Relaxed structures: MnB2GeO6

In MnB2GeO6, the spins of the Mn atoms were started parallel, alternating in sign from one plane of Mn to the next, or absent. Indices refer to the conventional cell of the ordered crystal (R-3). The atoms, the lattice and the sizes of the moments relaxed in each state.

MnB2GeO6 (R-3), spins ferromagnetic, relaxed in PBEsol:
{"group": "R-3", "cell": {"a": 4.632, "c": 14.746}, "sites": [["B", "6c", 0, 0, 0.2393], ["Ge", "3b", 0, 0, 0.5], ["Mn", "3a", 0, 0, 0], ["O", "18f", 0.0225, 0.3834, 0.9089]]}

MnB2GeO6 (R-3), spins ferromagnetic, relaxed in r2SCAN+rVV10:
{"group": "R-3", "cell": {"a": 4.622, "c": 14.717}, "sites": [["B", "6c", 0, 0, 0.2393], ["Ge", "3b", 0, 0, 0.5], ["Mn", "3a", 0, 0, 0], ["O", "18f", 0.0216, 0.3857, 0.9086]]}

MnB2GeO6 (R-3), spins ferromagnetic, relaxed in HSE06:
{"group": "R-3", "cell": {"a": 4.626, "c": 14.885}, "sites": [["B", "6c", 0, 0, 0.2384], ["Ge", "3b", 0, 0, 0.5], ["Mn", "3a", 0, 0, 0], ["O", "18f", 0.0218, 0.6342, 0.9078]]}

MnB2GeO6 (R-3), spins ferromagnetic, relaxed in HISS:
{"group": "R-3", "cell": {"a": 4.609, "c": 14.797}, "sites": [["B", "6c", 0, 0, 0.2384], ["Ge", "3b", 0, 0, 0.5], ["Mn", "3a", 0, 0, 0], ["O", "18f", 0.0212, 0.6328, 0.9076]]}

MnB2GeO6 (R-3), spins alternating (0001) planes, relaxed in r2SCAN:
{"group": "R-3", "cell": {"a": 4.629, "c": 14.81}, "sites": [["B", "6c", 0, 0, 0.239], ["Ge", "3b", 0, 0, 0.5], ["Mn", "3a", 0, 0, 0], ["O", "18f", 0.0218, 0.6355, 0.9083]]}

MnB2GeO6 (R-3), spins alternating (0001) planes, relaxed in PBEsol:
{"group": "R-3", "cell": {"a": 4.631, "c": 14.75}, "sites": [["B", "6c", 0, 0, 0.2393], ["Ge", "3b", 0, 0, 0.5], ["Mn", "3a", 0, 0, 0], ["O", "18f", 0.0225, 0.6393, 0.9089]]}

MnB2GeO6 (R-3), spins alternating (0001) planes, relaxed in HSE06:
{"group": "R-3", "cell": {"a": 4.626, "c": 14.886}, "sites": [["B", "6c", 0, 0, 0.2384], ["Ge", "3b", 0, 0, 0.5], ["Mn", "3a", 0, 0, 0], ["O", "18f", 0.0218, 0.6343, 0.9078]]}

MnB2GeO6 (R-3), spins alternating (0001) planes, relaxed in HISS:
{"group": "R-3", "cell": {"a": 4.609, "c": 14.796}, "sites": [["B", "6c", 0, 0, 0.2384], ["Ge", "3b", 0, 0, 0.5], ["Mn", "3a", 0, 0, 0], ["O", "18f", 0.0212, 0.3884, 0.9076]]}

MnB2GeO6 (R-3), spins alternating (10-10) planes, relaxed in r2SCAN:
{"group": "R-3", "cell": {"a": 4.629, "c": 14.809}, "sites": [["B", "6c", 0, 0, 0.239], ["Ge", "3b", 0, 0, 0.5], ["Mn", "3a", 0, 0, 0], ["O", "18f", 0.0218, 0.3863, 0.9083]]}

MnB2GeO6 (R-3), spins alternating (10-10) planes, relaxed in PBEsol:
{"group": "R-3", "cell": {"a": 4.631, "c": 14.747}, "sites": [["B", "6c", 0, 0, 0.2393], ["Ge", "3b", 0, 0, 0.5], ["Mn", "3a", 0, 0, 0], ["O", "18f", 0.0225, 0.3833, 0.9089]]}

MnB2GeO6 (R-3), spins alternating (10-10) planes, relaxed in HSE06:
{"group": "R-3", "cell": {"a": 4.626, "c": 14.885}, "sites": [["B", "6c", 0, 0, 0.2384], ["Ge", "3b", 0, 0, 0.5], ["Mn", "3a", 0, 0, 0], ["O", "18f", 0.0218, 0.3875, 0.9078]]}

MnB2GeO6 (R-3), spins alternating (10-10) planes, relaxed in HISS:
{"group": "R-3", "cell": {"a": 4.608, "c": 14.795}, "sites": [["B", "6c", 0, 0, 0.2384], ["Ge", "3b", 0, 0, 0.5], ["Mn", "3a", 0, 0, 0], ["O", "18f", 0.0212, 0.3884, 0.9076]]}

MnB2GeO6 (R-3), spins alternating (10-11) planes, relaxed in r2SCAN:
{"group": "R-3", "cell": {"a": 4.629, "c": 14.808}, "sites": [["B", "6c", 0, 0, 0.239], ["Ge", "3b", 0, 0, 0.5], ["Mn", "3a", 0, 0, 0], ["O", "18f", 0.0218, 0.6355, 0.9083]]}

MnB2GeO6 (started in R-3), spins alternating (10-11) planes, relaxed in PBEsol:
{"group": "P-1", "cell": {"a": 4.631, "b": 4.631, "c": 5.595, "alpha": 65.56, "beta": 65.56, "gamma": 60.01}, "sites": [["B", "2i", 0.2394, 0.2393, 0.282], ["Ge", "1h", 0.5, 0.5, 0.5], ["Mn", "1a", 0, 0, 0], ["O", "2i", 0.0685, 0.4744, 0.7268], ["O", "2i", 0.2697, 0.9314, 0.2732], ["O", "2i", 0.4743, 0.7304, 0.7267]]}

MnB2GeO6 (R-3), spins alternating (10-11) planes, relaxed in HSE06:
{"group": "R-3", "cell": {"a": 4.626, "c": 14.885}, "sites": [["B", "6c", 0, 0, 0.2384], ["Ge", "3b", 0, 0, 0.5], ["Mn", "3a", 0, 0, 0], ["O", "18f", 0.0218, 0.6343, 0.9078]]}

MnB2GeO6 (R-3), spins alternating (10-11) planes, relaxed in HISS:
{"group": "R-3", "cell": {"a": 4.609, "c": 14.795}, "sites": [["B", "6c", 0, 0, 0.2384], ["Ge", "3b", 0, 0, 0.5], ["Mn", "3a", 0, 0, 0], ["O", "18f", 0.0212, 0.6328, 0.9076]]}

MnB2GeO6 (R-3), no spin, relaxed in r2SCAN:
{"group": "R-3", "cell": {"a": 4.542, "c": 14.121}, "sites": [["B", "6c", 0, 0, 0.2454], ["Ge", "3b", 0, 0, 0.5], ["Mn", "3a", 0, 0, 0], ["O", "18f", 0.0147, 0.7046, 0.2459]]}

MnB2GeO6 (R-3), no spin, relaxed in PBEsol:
{"group": "R-3", "cell": {"a": 4.539, "c": 14.041}, "sites": [["B", "6c", 0, 0, 0.2477], ["Ge", "3b", 0, 0, 0.5], ["Mn", "3a", 0, 0, 0], ["O", "18f", 0.0061, 0.3074, 0.2478]]}

MnB2GeO6 (R-3), no spin, relaxed in r2SCAN+rVV10:
{"group": "R-3", "cell": {"a": 4.534, "c": 14.05}, "sites": [["B", "6c", 0, 0, 0.2456], ["Ge", "3b", 0, 0, 0.5], ["Mn", "3a", 0, 0, 0], ["O", "18f", 0.0143, 0.3104, 0.246]]}
